SnGeS4 (P21)

This crystal was derived from SiO2 (P21) by replacing Si by Sn, then replacing O by S, then replacing 50% of the Sn by Ge in an ordered pattern.

HSE06: hybrid DFT (our DFT code), gave the structure
r2SCAN: meta-GGA DFT (our DFT code), relaxed for itself

Computing times, on virtual CPUs of a shared AMD EPYC server
Method | k-points | One run
HSE06 (our DFT code) | 3×2×3 | 2.1 min on 1 CPU
r2SCAN (our DFT code) | 5×3×5 | 1.8 min on 1 CPU
r2SCAN+SOC (our DFT code) | 5×3×5 | 2.1 min on 2 CPUs
DD-PBE0 (VASP) | 3×2×3 | not given
One run is the wall time to compute the 12-atom cell from scratch, at fixed geometry with those k-points, plus any analysis of its bands, orbitals and charges, which differs between methods. One run of DD-PBE0 (VASP) leaves out the run for its permittivity. Semilocal runs correct the energies, forces and stresses of HSE06 (our DFT code) for a coarse k-mesh, and a single run's time leaves them out.

The formation energy's elemental references include the S8 molecule. The HSE06 k-mesh is coarse, which can put its gap about 0.05 eV off.

Band gap (eV): HSE06 gives 2.90, r2SCAN gives 2.18
Formation energy (eV/atom): HSE06 gives −0.303, r2SCAN gives −0.349
Volume per atom (Å³): HSE06 gives 27.88, r2SCAN gives 27.39
Harmonic-mean electron mass (m_e): r2SCAN gives 0.476

In HSE06 the gap is indirect. rVV10 in the program VASP disagrees on the band gap, giving 1.35 eV. Local-orbital rev-vdW-DF2 in the program CP2K disagrees on the band gap, giving 1.38 eV. MS0 in the program VASP has no result, as its relaxation didn't settle in 14 steps.

At 0 K, HSE06 finds no imaginary vibration at the zone centre, though PBEsol in our DFT code finds almost no stiffness against one strain. Its HSE06 energy of mixing from SnS2 and GeS2 in the P21 structure is −14 meV/atom.

The crystal is monoclinic (P21). Its primitive cell in fractional coordinates:
a, b, c = 5.999, 10.312, 6.185 Å; α, β, γ = 90°, 119.04°, 90°
S 0.012 0.9799 0.4115
S 0.988 0.4799 0.5885
S 0.2643 0.3415 0.2337
S 0.7356 0.8415 0.7663
S 0.3677 0.017 0.0653
S 0.6323 0.517 0.9347
S 0.2624 0.6675 0.2579
S 0.7376 0.1675 0.7421
Ge 0.0237 0.5008 0.2494
Ge 0.9763 0.0008 0.7506
Sn 0.3223 0.1216 0.3942
Sn 0.6777 0.6216 0.6058